Relaxed structures: Pd2InHf

In Pd2InHf, a fraction x of the Hf atoms was replaced by Ga. Every composition used one cell of 12 atoms with 3 of these sites, and the atoms and the lattice relaxed.

Pd2InHf (Cmmm), relaxed in r2SCAN (our DFT code):
{"group": "Cmmm", "cell": {"a": 4.764, "b": 4.767, "c": 6.381}, "sites": [["Hf", "2c", 0, 0.5, 0.5], ["In", "2b", 0, 0.5, 0], ["Pd", "4k", 0, 0, 0.2718]]}

Pd2InHf (Cmmm), relaxed in PBEsol (our DFT code):
{"group": "Cmmm", "cell": {"a": 4.741, "b": 4.743, "c": 6.311}, "sites": [["Hf", "2c", 0, 0.5, 0.5], ["In", "2b", 0, 0.5, 0], ["Pd", "4k", 0, 0, 0.2707]]}

Pd2InHf (Cmmm), relaxed in MS0 (VASP):
{"group": "Cmmm", "cell": {"a": 4.724, "b": 4.727, "c": 6.355}, "sites": [["Hf", "2c", 0, 0.5, 0.5], ["In", "2b", 0, 0.5, 0], ["Pd", "4k", 0, 0, 0.2716]]}

Pd2InHf (Cmmm), relaxed in r2SCAN+SOC (our DFT code):
{"group": "Cmmm", "cell": {"a": 4.762, "b": 4.764, "c": 6.377}, "sites": [["Hf", "2c", 0, 0.5, 0.5], ["In", "2b", 0, 0.5, 0], ["Pd", "4k", 0, 0, 0.2717]]}

Pd2InHf (Cmmm), relaxed in HSE12s (our DFT code):
{"group": "Cmmm", "cell": {"a": 4.755, "b": 4.759, "c": 6.427}, "sites": [["Hf", "2c", 0, 0.5, 0.5], ["In", "2b", 0, 0.5, 0], ["Pd", "4k", 0, 0, 0.2727]]}

Pd2InHf (Cmmm), relaxed in HSE06 (our DFT code):
{"group": "Cmmm", "cell": {"a": 4.758, "b": 4.762, "c": 6.426}, "sites": [["Hf", "2c", 0, 0.5, 0.5], ["In", "2b", 0, 0.5, 0], ["Pd", "4k", 0, 0, 0.2729]]}

Pd6In3Hf2Ga (Cmmm), relaxed in PBEsol (our DFT code):
{"group": "Cmmm", "cell": {"a": 4.623, "b": 13.633, "c": 6.463}, "sites": [["Ga", "2c", 0, 0.5, 0.5], ["Hf", "4j", 0, 0.1607, 0.5], ["In", "2b", 0, 0.5, 0], ["In", "4i", 0, 0.1717, 0], ["Pd", "4k", 0, 0, 0.2518], ["Pd", "8n", 0, 0.3345, 0.2737]]}

Pd6In3Hf2Ga (Cmmm), relaxed in MS0 (VASP):
{"group": "Cmmm", "cell": {"a": 4.612, "b": 13.592, "c": 6.49}, "sites": [["Ga", "2c", 0, 0.5, 0.5], ["Hf", "4j", 0, 0.1609, 0.5], ["In", "2b", 0, 0.5, 0], ["In", "4i", 0, 0.1717, 0], ["Pd", "4k", 0, 0, 0.2539], ["Pd", "8n", 0, 0.3347, 0.2747]]}

Pd6In3Hf2Ga (Cmmm), relaxed in r2SCAN+SOC (our DFT code):
{"group": "Cmmm", "cell": {"a": 4.643, "b": 13.695, "c": 6.522}, "sites": [["Ga", "2c", 0, 0.5, 0.5], ["Hf", "4j", 0, 0.1603, 0.5], ["In", "2b", 0, 0.5, 0], ["In", "4i", 0, 0.1719, 0], ["Pd", "4k", 0, 0, 0.2516], ["Pd", "8n", 0, 0.3342, 0.2746]]}

Pd6In3Hf2Ga (Cmmm), relaxed in HSE12s (our DFT code):
{"group": "Cmmm", "cell": {"a": 4.647, "b": 13.707, "c": 6.528}, "sites": [["Ga", "2c", 0, 0.5, 0.5], ["Hf", "4j", 0, 0.1602, 0.5], ["In", "2b", 0, 0.5, 0], ["In", "4i", 0, 0.1724, 0], ["Pd", "4k", 0, 0, 0.2513], ["Pd", "8n", 0, 0.3341, 0.2744]]}

Pd6In3Hf2Ga (Cmmm), relaxed in HSE06 (our DFT code):
{"group": "Cmmm", "cell": {"a": 4.65, "b": 13.719, "c": 6.532}, "sites": [["Ga", "2c", 0, 0.5, 0.5], ["Hf", "4j", 0, 0.1604, 0.5], ["In", "2b", 0, 0.5, 0], ["In", "4i", 0, 0.1722, 0], ["Pd", "4k", 0, 0, 0.2517], ["Pd", "8n", 0, 0.334, 0.2746]]}

Pd6In3HfGa2 (Cmmm), relaxed in PBEsol (our DFT code):
{"group": "Cmmm", "cell": {"a": 4.476, "b": 13.218, "c": 6.619}, "sites": [["Ga", "4j", 0, 0.3385, 0.5], ["Hf", "2d", 0, 0, 0.5], ["In", "2a", 0, 0, 0], ["In", "4i", 0, 0.3348, 0], ["Pd", "4l", 0, 0.5, 0.2641], ["Pd", "8n", 0, 0.1739, 0.2788]]}

Pd6In3HfGa2 (Cmmm), relaxed in r2SCAN+SOC (our DFT code):
{"group": "Cmmm", "cell": {"a": 4.501, "b": 13.278, "c": 6.663}, "sites": [["Ga", "4j", 0, 0.3381, 0.5], ["Hf", "2d", 0, 0, 0.5], ["In", "2a", 0, 0, 0], ["In", "4i", 0, 0.335, 0], ["Pd", "4l", 0, 0.5, 0.2652], ["Pd", "8n", 0, 0.1736, 0.2789]]}

Pd2InGa (Cmmm), relaxed in r2SCAN (our DFT code):
{"group": "Cmmm", "cell": {"a": 4.354, "b": 4.369, "c": 6.726}, "sites": [["Ga", "2c", 0, 0.5, 0.5], ["In", "2b", 0, 0.5, 0], ["Pd", "4k", 0, 0, 0.2813]]}

Pd2InGa (Cmmm), relaxed in PBEsol (our DFT code):
{"group": "Cmmm", "cell": {"a": 4.336, "b": 4.351, "c": 6.684}, "sites": [["Ga", "2c", 0, 0.5, 0.5], ["In", "2b", 0, 0.5, 0], ["Pd", "4k", 0, 0, 0.2805]]}

Pd2InGa (Cmmm), relaxed in r2SCAN+SOC (our DFT code):
{"group": "Cmmm", "cell": {"a": 4.355, "b": 4.367, "c": 6.726}, "sites": [["Ga", "2c", 0, 0.5, 0.5], ["In", "2b", 0, 0.5, 0], ["Pd", "4k", 0, 0, 0.2812]]}

Pd2InGa (Cmmm), relaxed in HSE06 (our DFT code):
{"group": "Cmmm", "cell": {"a": 4.363, "b": 4.384, "c": 6.704}, "sites": [["Ga", "2c", 0, 0.5, 0.5], ["In", "2b", 0, 0.5, 0], ["Pd", "4k", 0, 0, 0.2804]]}
